Relaxed structures: BeZn2O3

In BeZn2O3, every Zn atom was replaced by Cd or Hg. Each began in the structure of BeZn2O3, and the atoms and the lattice relaxed within its symmetry.

BeZn2O3 (Imm2), relaxed in PBEsol (Quantum ESPRESSO):
{"group": "Imm2", "cell": {"a": 2.982, "b": 9.104, "c": 4.372}, "sites": [["Be", "2a", 0, 0, 0.0016], ["O", "2b", 0, 0.5, 0.299], ["O", "4d", 0, 0.1483, 0.2113], ["Zn", "4d", 0, 0.3382, 0.0005]]}

BeZn2O3 (Imm2), relaxed in PBEsol+D3(BJ) (VASP):
{"group": "Imm2", "cell": {"a": 2.962, "b": 9.066, "c": 4.357}, "sites": [["Be", "2a", 0, 0, 0.999], ["O", "2b", 0, 0.5, 0.7006], ["O", "4d", 0, 0.1481, 0.7893], ["Zn", "4d", 0, 0.3382, 0.9988]]}

BeZn2O3 (Imm2), relaxed in vdW-DF3-opt2 (Quantum ESPRESSO):
{"group": "Imm2", "cell": {"a": 2.995, "b": 9.151, "c": 4.4}, "sites": [["Be", "2a", 0, 0, 0.0019], ["O", "2b", 0, 0.5, 0.2995], ["O", "4d", 0, 0.148, 0.2108], ["Zn", "4d", 0, 0.3382, 0.0006]]}

BeCd2O3 (Imm2), relaxed in PBEsol (Quantum ESPRESSO):
{"group": "Imm2", "cell": {"a": 3.127, "b": 9.843, "c": 4.796}, "sites": [["Be", "2a", 0, 0, 0.0065], ["Cd", "4d", 0, 0.3408, 0.0066], ["O", "2b", 0, 0.5, 0.3247], ["O", "4d", 0, 0.1386, 0.1899]]}

BeCd2O3 (Imm2), relaxed in PBEsol+D3(BJ) (VASP):
{"group": "Imm2", "cell": {"a": 3.092, "b": 9.802, "c": 4.78}, "sites": [["Be", "2a", 0, 0, 0.9947], ["Cd", "4d", 0, 0.3407, 0.992], ["O", "2b", 0, 0.5, 0.6747], ["O", "4d", 0, 0.1384, 0.8112]]}

BeCd2O3 (Imm2), relaxed in vdW-DF3-opt2 (Quantum ESPRESSO):
{"group": "Imm2", "cell": {"a": 3.141, "b": 9.898, "c": 4.833}, "sites": [["Be", "2a", 0, 0, 0.0071], ["Cd", "4d", 0, 0.3408, 0.0066], ["O", "2b", 0, 0.5, 0.3251], ["O", "4d", 0, 0.1382, 0.1894]]}

BeCd2O3 (Imm2), relaxed in r2SCAN (VASP):
{"group": "Imm2", "cell": {"a": 3.149, "b": 9.884, "c": 4.807}, "sites": [["Be", "2a", 0, 0, 0.9909], ["Cd", "4d", 0, 0.3407, 0.9938], ["O", "2b", 0, 0.5, 0.6761], ["O", "4d", 0, 0.1381, 0.8106]]}

BeHg2O3 (Imm2), relaxed in PBEsol+D3(BJ) (VASP):
{"group": "Imm2", "cell": {"a": 3.021, "b": 9.849, "c": 5.067}, "sites": [["Be", "2a", 0, 0, 0.0031], ["Hg", "4d", 0, 0.3444, 0.0123], ["O", "2b", 0, 0.5, 0.3373], ["O", "4d", 0, 0.1369, 0.1796]]}

BeHg2O3 (Imm2), relaxed in vdW-DF3-opt2 (Quantum ESPRESSO):
{"group": "Imm2", "cell": {"a": 3.07, "b": 9.973, "c": 5.123}, "sites": [["Be", "2a", 0, 0, 0.0041], ["Hg", "4d", 0, 0.3439, 0.0119], ["O", "2b", 0, 0.5, 0.3374], ["O", "4d", 0, 0.1363, 0.1795]]}

BeHg2O3 (Imm2), relaxed in r2SCAN (VASP):
{"group": "Imm2", "cell": {"a": 3.087, "b": 10.01, "c": 5.055}, "sites": [["Be", "2a", 0, 0, 0.9946], ["Hg", "4d", 0, 0.3424, 0.9868], ["O", "2b", 0, 0.5, 0.6666], ["O", "4d", 0, 0.1355, 0.8206]]}

BeCd2O3 (Imm2), held on the lattice of BeZn2O3, relaxed in PBEsol (Quantum ESPRESSO):
{"group": "Imm2", "cell": {"a": 2.982, "b": 9.104, "c": 4.372}, "sites": [["Be", "2a", 0, 0, 0.9942], ["Cd", "4d", 0, 0.3444, 0.0078], ["O", "2b", 0, 0.5, 0.3445], ["O", "4d", 0, 0.1389, 0.185]]}

BeCd2O3 (Imm2), held on the lattice of BeZn2O3, relaxed in PBEsol+D3(BJ) (VASP):
{"group": "Imm2", "cell": {"a": 2.962, "b": 9.066, "c": 4.357}, "sites": [["Be", "2a", 0, 0, 0.9935], ["Cd", "4d", 0, 0.3443, 0.0086], ["O", "2b", 0, 0.5, 0.3453], ["O", "4d", 0, 0.1385, 0.1841]]}

BeCd2O3 (Imm2), held on the lattice of BeZn2O3, relaxed in vdW-DF3-opt2 (Quantum ESPRESSO):
{"group": "Imm2", "cell": {"a": 2.995, "b": 9.151, "c": 4.4}, "sites": [["Be", "2a", 0, 0, 0.0051], ["Cd", "4d", 0, 0.3442, 0.9922], ["O", "2b", 0, 0.5, 0.6558], ["O", "4d", 0, 0.1387, 0.8152]]}

BeCd2O3 (Imm2), held on the lattice of BeZn2O3, relaxed in r2SCAN (VASP):
{"group": "Imm2", "cell": {"a": 2.992, "b": 9.125, "c": 4.379}, "sites": [["Be", "2a", 0, 0, 0.9966], ["Cd", "4d", 0, 0.344, 0.0076], ["O", "2b", 0, 0.5, 0.3439], ["O", "4d", 0, 0.1383, 0.1843]]}
